Crystal record: BeMgSn2P4 (I-42m)

BeMgSn2P4 was modelled from BeZnGe2As4 (I-42m) by replacing Zn by Mg, then replacing Ge by Sn, then replacing As by P.

We optimised the atoms and lattice with plane-wave r2SCAN in our DFT code, keeping the symmetry. For comparison we relaxed it with the hybrid HSE06 (our DFT code) and PBEsol (VASP).

Computing times, on virtual CPUs of a shared AMD EPYC server
Method | k-points | One run
r2SCAN (our DFT code) | 6×6×6 | 57 s on 1 CPU
r2SCAN (VASP) | 6×6×6 | not given
PBEsol (VASP) | 6×6×6 | not given
SCAN (VASP) | 6×6×6 | not given
TASK (VASP) | 6×6×6 | not given
PBE0 (VASP) | 3×3×3 | not given
HSE06 (our DFT code) | 3×3×3 | 43 s on 1 CPU
One run is the wall time to compute the 8-atom cell from scratch, at fixed geometry with those k-points, plus any analysis of its bands, orbitals and charges, which differs between methods. Semilocal runs correct the energies, forces and stresses of PBE0 (VASP) and HSE06 (our DFT code) for a coarse k-mesh, and a single run's time leaves them out.

The formation energy's elemental references include orthorhombic P. The HSE06 k-mesh is coarse, which can put its gap about 0.1 eV off.

The crystal is tetragonal (I-42m). Its primitive cell in JSON:
{"lattice_angstrom": [[-2.84, 2.84, 5.5147], [2.84, -2.84, 5.5147], [2.84, 2.84, -5.5147]], "species": ["Be", "Mg", "Sn", "Sn", "P", "P", "P", "P"], "fractional": [[0.0, 0.0, 0.0], [0.5, 0.5, 0.0], [0.25, 0.75, 0.5], [0.75, 0.25, 0.5], [0.8854, 0.3378, 0.0], [0.6622, 0.6622, 0.5475], [0.3378, 0.8854, 0.0], [0.1146, 0.1146, 0.4525]]}

Property | Method and value
Band gap (eV) | r2SCAN gives 1.09, HSE06 gives 1.53, PBEsol gives 0.70
Formation energy (eV/atom) | r2SCAN gives −0.339, HSE06 gives −0.324, PBEsol gives −0.246
Volume per atom (Å³) | r2SCAN gives 22.24, HSE06 gives 22.10, PBEsol gives 21.95
Bulk modulus (GPa) | PBEsol gives 70
Harmonic-mean electron mass (m_e) | r2SCAN gives 0.173, HSE06 gives 0.173, PBEsol gives 0.156

In r2SCAN the gap is indirect; the valence edge is mainly P p; the conduction edge is mainly Sn s and P p.

At 0 K, r2SCAN finds no imaginary vibration at the zone centre.